Relaxed structures: MgLaAuAl

One point defect at a time was put into MgLaAuAl: La-on-Al antisite; Au-on-Al antisite; Au vacancy. The perfect cell has 32 atoms. Its lattice was held, and the atoms relaxed.

A neutral La-on-Al antisite in MgLaAuAl (F-43m), 32-atom cell, relaxed in PBE (GPAW):
{"group": "F-43m", "cell": {"a": 14.388}, "sites": [["Al", "4b", 0, 0, 0.5], ["Al", "24g", 0.0012, 0.25, 0.25], ["Au", "4c", 0.25, 0.25, 0.25], ["Au", "4d", 0.25, 0.25, 0.75], ["Au", "24f", 0, 0, 0.2401], ["La", "4a", 0, 0, 0], ["La", "16e", 0.123, 0.123, 0.377], ["La", "16e", 0.1295, 0.1295, 0.8705], ["Mg", "16e", 0.1233, 0.1233, 0.6233], ["Mg", "16e", 0.1324, 0.1324, 0.1324]]}
